Relaxed structures: LiIr

Films of LiIr with (11-20) faces were cut to different thicknesses. Each has the bulk's composition, and bare surfaces. The in-plane lattice was held at the bulk's, and all atoms relaxed.

LiIr (P-6m2), relaxed in PBEsol (GPAW):
{"group": "P-6m2", "cell": {"a": 2.639, "c": 4.396}, "sites": [["Ir", "1c", "1/3", "2/3", 0], ["Li", "1f", "2/3", "1/3", 0.5]]}

The (11-20) surface of LiIr (P-6m2), 4.0 Å film, relaxed in PBEsol (GPAW):
6
Lattice="4.3957 0 0 0 4.5701 0 0 0 15.6387" pbc="T T F"
Li 2.198 3.702 6.239
Ir 0 0.848 6.628
Li 2.198 1.464 7.819
Ir 0 3.148 7.819
Ir 0 0.848 9.01
Li 2.198 3.702 9.399

The (11-20) surface of LiIr (P-6m2), 5.3 Å film, relaxed in PBEsol (GPAW):
8
Lattice="4.3957 0 0 0 4.5701 0 0 0 16.958" pbc="T T F"
Li 2.198 3.707 6.034
Ir 0 0.807 6.779
Ir 0 3.101 7.581
Li 2.198 1.526 7.823
Li 2.198 3.811 9.135
Ir 0 0.816 9.377
Ir 0 3.093 10.179
Li 2.198 1.421 10.924

The (11-20) surface of LiIr (P-6m2), 6.6 Å film, relaxed in PBEsol (GPAW):
10
Lattice="4.3957 0 0 0 4.5701 0 0 0 18.2774" pbc="T T F"
Li 2.198 3.71 6.145
Ir 0 0.737 6.638
Li 2.198 1.52 7.683
Ir 0 3.096 7.815
Ir 0 0.893 9.139
Li 2.198 3.833 9.139
Ir 0 3.096 10.463
Li 2.198 1.52 10.594
Ir 0 0.737 11.64
Li 2.198 3.71 12.132

The (11-20) surface of LiIr (P-6m2), 7.9 Å film, relaxed in PBEsol (GPAW):
12
Lattice="4.3957 0 0 0 4.5701 0 0 0 19.5967" pbc="T T F"
Li 2.198 3.715 6.16
Ir 0 0.775 6.642
Li 2.198 1.513 7.669
Ir 0 3.088 7.848
Ir 0 0.8 9.113
Li 2.198 3.819 9.104
Li 2.198 1.534 10.492
Ir 0 3.085 10.484
Ir 0 0.803 11.749
Li 2.198 3.798 11.928
Ir 0 3.06 12.955
Li 2.198 1.43 13.436
